Computed properties of La2BiSb3 (Aem2)

The starting structure is that of LaSb2 (Cmce), with 1/4 of the Sb replaced by Bi in one ordered arrangement.

PBEsol: plane-wave DFT (VASP), gave the structure
PET-MAD-S 1.6: machine-learned potential, relaxed for itself

Computing times, on virtual CPUs of a shared server
Method | k-points | One run
PBEsol (VASP) | 2×7×7 | 3.1 min on 8 CPUs
PET-MAD-S 1.6 | n/a | under 1 s on 1 CPU
One run is the wall time to compute the 12-atom cell from scratch, at fixed geometry with those k-points, plus any analysis of its bands, orbitals and charges, which differs between methods.

The density of states is a broadened average over interpolated bands, and can be 20% or more from the value at the Fermi level itself. The orbitals' densities at the program's own Fermi level add up to more than the PBEsol density of states. Two such values in three are over 10% too low, and some by half. The k-mesh alone can make changes of about 3% in the density of states, so its trend here is hardly resolved.

The crystal is orthorhombic (Aem2). Its primitive cell in extended XYZ format, in Å:
12
Lattice="-17.9761 0 0 0 -3.1915 3.1352 0 3.1915 3.1352" pbc="T T T"
Sb -5.705 -1.596 3.863
Sb -12.272 1.596 3.863
Sb 0 0 0.76
Sb -8.988 0 2.375
Sb -8.988 0 5.51
Sb 0 0 3.895
La -15.468 1.596 2.416
La -11.503 -1.596 3.859
La -6.473 1.596 3.859
La -2.508 -1.596 2.416
Bi -3.292 1.596 2.402
Bi -14.684 -1.596 2.402

Method | Formation energy (eV/atom) | Volume per atom (Å³) | Density of states within 0.4 eV of E_F (states/eV per atom)
PBEsol | −0.844 | 29.98 | 0.43
PET-MAD-S 1.6 | −0.967 | 31.50 | n/a

It has no band gap in PBEsol, and the states at the Fermi level are mainly Sb p and Bi p.

At 0 K, PET-MAD-S 1.6 finds it unstable, with imaginary vibration at the zone centre (down to 31i cm⁻¹).